Relaxed structures: MgZn3S3Te

One point defect at a time was put into MgZn3S3Te: S vacancy (site 3 of 3); Zn vacancy (site 2 of 3). The perfect cell has 32 atoms. Its lattice was held, and the atoms relaxed.

MgZn3S3Te (Pm), relaxed in PBEsol:
{"group": "Pm", "cell": {"a": 6.511, "b": 3.964, "c": 6.855, "beta": 90.05}, "sites": [["Mg", "1a", 0.4904, 0, 0.3328], ["S", "1a", 0.1081, 0, 0.3304], ["S", "1a", 0.6298, 0, 0.6701], ["S", "1b", 0.6279, 0.5, 0.1651], ["Te", "1b", 0.1348, 0.5, 0.8353], ["Zn", "1a", 0.9842, 0, 0.6453], ["Zn", "1b", 0.5361, 0.5, 0.8349], ["Zn", "1b", 0.9848, 0.5, 0.1861]]}

MgZn3S3Te (Pm), relaxed in r2SCAN+D4:
{"group": "Pm", "cell": {"a": 6.522, "b": 3.974, "c": 6.866, "beta": 90.04}, "sites": [["Mg", "1a", 0.4909, 0, 0.3327], ["S", "1a", 0.1099, 0, 0.3304], ["S", "1a", 0.6292, 0, 0.6688], ["S", "1b", 0.6271, 0.5, 0.1667], ["Te", "1b", 0.1341, 0.5, 0.8351], ["Zn", "1a", 0.9841, 0, 0.645], ["Zn", "1b", 0.5358, 0.5, 0.8351], ["Zn", "1b", 0.9849, 0.5, 0.1863]]}

A neutral S vacancy (site 3 of 3) in MgZn3S3Te (Pm), 32-atom cell, relaxed in r2SCAN:
31
Lattice="-6.5464 0 6.8888 6.5457 0 6.8984 -6.5461 7.9793 -0.0048" pbc="T T T"
Te -5.532 6.013 1.14
S -2.393 3.959 2.29
Zn -0.077 0 2.438
Mg -3.447 0 4.568
S 0.802 0 4.593
Mg 3.293 0 4.619
S -5.802 3.979 4.618
Mg -3.3 3.965 4.622
S 0.744 4.001 4.623
Zn -6.602 1.949 5.609
Zn -0.05 1.997 5.606
Zn -6.596 5.982 5.601
Zn -0.056 6.03 5.614
S -2.413 1.941 5.745
S -8.959 6.038 5.741
S -2.426 5.975 5.772
Te -5.533 1.966 8.033
Zn -2.851 1.93 8.082
Te 0.761 1.897 8.087
Zn 3.436 1.966 8.056
Zn -9.397 6.049 8.078
Zn -3.11 6.014 8.051
Te -5.785 6.082 8.082
Zn -0.891 0 9.159
S 4.141 0 9.193
S -2.393 4.02 9.184
Zn -6.592 3.961 9.319
Zn -0.046 4.018 9.324
S 0.557 0 11.342
Mg -3.301 4.014 11.516
S -2.427 2.004 12.666

A neutral S vacancy (site 3 of 3) in MgZn3S3Te (Pm), 32-atom cell, relaxed in PBEsol:
31
Lattice="-6.5109 0 6.8494 6.5113 0 6.8601 -6.5111 7.9283 -0.0053" pbc="T T T"
Te -5.486 5.978 1.126
S -2.379 3.931 2.271
Zn -0.078 0 2.42
Mg -3.448 0 4.546
Mg 3.303 0 4.518
S 0.802 0 4.56
Mg -3.283 3.934 4.603
S -5.782 3.954 4.593
S 0.729 3.974 4.599
Zn -6.576 1.94 5.58
Zn -0.047 1.976 5.569
Zn -6.558 5.953 5.564
Zn -0.065 5.988 5.585
S -2.392 1.917 5.733
S -2.415 5.944 5.745
S -8.903 6.011 5.727
Te 0.749 1.877 8.046
Zn 3.415 1.948 8.01
Te -5.486 1.95 7.981
Zn -3.096 5.98 8.004
Te -5.762 6.051 8.04
Zn -2.811 1.896 8.06
Zn -9.322 6.032 8.055
Zn -0.887 0 9.121
S 4.118 0 9.14
S -2.379 3.997 9.126
Zn -6.557 3.927 9.263
Zn -0.045 4.001 9.269
S 0.519 0 11.259
Mg -3.282 3.994 11.458
S -2.415 1.985 12.6

A neutral S vacancy (site 3 of 3) in MgZn3S3Te (Pm), 32-atom cell, relaxed in r2SCAN+D4:
31
Lattice="-6.5225 0 6.8607 6.5222 0 6.8707 -6.5223 7.9483 -0.005" pbc="T T T"
Te -5.504 5.992 1.134
S -2.387 3.947 2.281
Zn -0.081 0 2.426
Mg -3.442 0 4.549
S 0.806 0 4.571
Mg 3.291 0 4.573
Mg -3.288 3.946 4.606
S -5.78 3.964 4.601
S 0.742 3.984 4.606
Zn -6.581 1.944 5.588
Zn -0.051 1.985 5.579
Zn -6.573 5.963 5.574
Zn -0.059 6.004 5.593
S -2.405 1.928 5.726
S -8.928 6.021 5.721
S -2.42 5.954 5.745
Te -5.505 1.957 8
Zn 3.422 1.96 8.022
Zn -3.101 5.989 8.017
Te -5.767 6.058 8.05
Zn -2.827 1.895 8.065
Te 0.755 1.89 8.055
Zn -9.349 6.053 8.06
Zn -0.883 0 9.127
S -2.387 4.001 9.147
S 4.122 0 9.156
Zn -6.571 3.941 9.282
Zn -0.048 4.008 9.287
S 0.545 0 11.29
Mg -3.288 4.003 11.472
S -2.421 1.995 12.611

A neutral Zn vacancy (site 2 of 3) in MgZn3S3Te (Pm), 32-atom cell, spin-polarized, relaxed in r2SCAN:
31
Lattice="-6.5464 0 6.8888 6.5457 0 6.8984 -6.5461 7.9793 -0.0048" pbc="T T T"
Te -5.669 5.949 1.145
S -2.415 3.974 2.273
Zn -0.1 0.086 2.412
S 0.722 0.058 4.574
S 0.722 3.932 4.574
Mg -3.328 4.008 4.597
Mg -9.874 7.961 4.592
Mg 3.245 0.052 4.665
S -5.767 4.114 4.658
Zn -0.117 1.995 5.617
Zn -0.082 5.93 5.557
Zn -6.628 6.039 5.553
S -2.438 1.995 5.74
S -8.963 5.989 5.75
S -2.417 5.98 5.755
Te -5.743 1.995 7.701
Zn 3.527 1.995 7.942
Zn -3.114 1.995 8.012
Zn -9.546 5.97 8.022
Te -5.67 6.02 8.038
Zn -3 5.999 8.027
Te 0.851 1.995 8.082
S -2.464 0.004 9.184
S 4.131 0.015 9.171
S -2.464 3.986 9.184
Zn -6.646 3.904 9.301
Zn -0.177 0.031 9.522
Zn -0.177 3.959 9.522
Mg -3.302 3.937 11.554
S -5.767 7.855 11.552
S -2.442 1.995 12.645

A neutral Zn vacancy (site 2 of 3) in MgZn3S3Te (Pm), 32-atom cell, spin-polarized, relaxed in PBEsol:
31
Lattice="-6.5109 0 6.8494 6.5113 0 6.8601 -6.5111 7.9283 -0.0053" pbc="T T T"
Te -5.636 5.898 1.141
S -2.399 3.947 2.253
Zn -0.092 0.098 2.378
S 0.716 0.06 4.538
S 0.716 3.905 4.538
Mg 3.231 0.059 4.648
Mg -3.321 3.983 4.569
Mg -9.832 7.91 4.564
S -5.761 4.055 4.667
Zn -0.076 5.886 5.527
Zn -6.587 6.007 5.521
Zn -0.117 1.982 5.582
S -2.421 1.982 5.714
S -2.398 5.939 5.731
S -8.909 5.954 5.726
Te -5.726 1.982 7.593
Zn 3.506 1.982 7.899
Zn -3.113 1.982 7.963
Te 0.852 1.982 8.033
Zn -9.494 5.934 7.981
Te -5.636 5.994 7.995
Zn -2.983 5.959 7.986
S -2.454 0.009 9.127
S 4.112 0.017 9.113
S -2.454 3.955 9.127
Zn -6.603 3.866 9.227
Zn -0.177 0.033 9.48
Zn -0.177 3.931 9.48
Mg -3.279 3.906 11.497
S -5.761 7.837 11.521
S -2.371 1.982 12.587

A neutral Zn vacancy (site 2 of 3) in MgZn3S3Te (Pm), 32-atom cell, spin-polarized, relaxed in r2SCAN+D4:
31
Lattice="-6.5225 0 6.8607 6.5222 0 6.8707 -6.5223 7.9483 -0.005" pbc="T T T"
Te -5.65 5.917 1.143
S -2.407 3.958 2.265
Zn -0.096 0.088 2.396
S 0.725 0.056 4.552
Mg 3.235 0.053 4.647
S 0.725 3.918 4.552
Mg -3.321 3.99 4.578
Mg -9.844 7.933 4.573
S -5.753 4.077 4.657
Zn -0.08 5.909 5.534
Zn -6.603 6.014 5.529
Zn -0.114 1.987 5.592
S -2.427 1.987 5.714
S -8.932 5.967 5.724
S -2.41 5.955 5.729
Te -5.728 1.987 7.65
Zn 3.519 1.987 7.908
Zn -3.107 1.987 7.976
Te 0.852 1.987 8.048
Zn -9.512 5.947 7.99
Te -5.65 6.006 8.008
Zn -2.989 5.976 7.995
S -2.459 0.006 9.146
S 4.116 0.016 9.136
S -2.459 3.968 9.146
Zn -6.619 3.886 9.256
Zn -0.178 0.036 9.492
Zn -0.178 3.938 9.492
Mg -3.288 3.921 11.508
S -5.754 7.845 11.522
S -2.415 1.987 12.591
